MgCd3S2Se2 (Cm)

The starting structure is that of CdS (F-43m), with 1/4 of the Cd replaced by Mg and 1/2 of the S replaced by Se in one ordered arrangement.

Method
The geometry is from PBEsol (VASP, 450 eV cutoff) under symmetry constraints. Single-point runs followed with the hybrid HSE06@PBE (GPAW). Values from the machine-learned potential PET-MAD-S 1.6 follow a separate relaxation.

Computing times, on virtual CPUs of a shared server
Method | k-points | One run
PBEsol (VASP) | 7×7×4 | not given
HSE06@PBE (GPAW) | 4×4×2 | 6.6 min on 2 CPUs
PET-MAD-S 1.6 | n/a | under 1 s on 1 CPU
One run is the wall time to compute the 8-atom cell from scratch, at fixed geometry with those k-points, plus any analysis of its bands, orbitals and charges, which differs between methods.

The formation energy's elemental references include the S8 molecule.

Structure
The crystal is monoclinic (Cm). Its primitive cell in POSCAR format:
MgCd3S2Se2
1.0
6.9394 -2.096 -0.0054
6.9394 2.096 -0.0054
-1.2672 0 7.1239
Mg S Se Cd
1 2 2 3
Direct
0.2557 0.2557 0.7502
0.4341 0.4341 0.8112
0.9391 0.9391 0.3137
0.6894 0.6894 0.571
0.1868 0.1868 0.0546
0.9942 0.9942 0.9966
0.754 0.754 0.2525
0.4966 0.4966 0.5003

Mg has 1 S at 2.44 and 3 Se at 2.55 Å.

Properties
Band gap (eV): PBEsol gives 1.10, HSE06@PBE gives 2.06
Formation energy (eV/atom): PBEsol gives −0.757, PET-MAD-S 1.6 gives −0.979
Volume per atom (Å³): PBEsol gives 25.90, PET-MAD-S 1.6 gives 26.33
Bulk modulus (GPa): PBEsol gives 56, PET-MAD-S 1.6 gives 54
Harmonic-mean electron mass (m_e): PBEsol gives 0.122
Harmonic-mean hole mass (m_e): PBEsol gives 0.31
Shear modulus (GPa): PBEsol gives 16, PET-MAD-S 1.6 gives 16

In PBEsol the gap is direct; the valence edge is mainly Se p and S p.

Stability
At 0 K, PBEsol finds no imaginary vibration at the zone centre.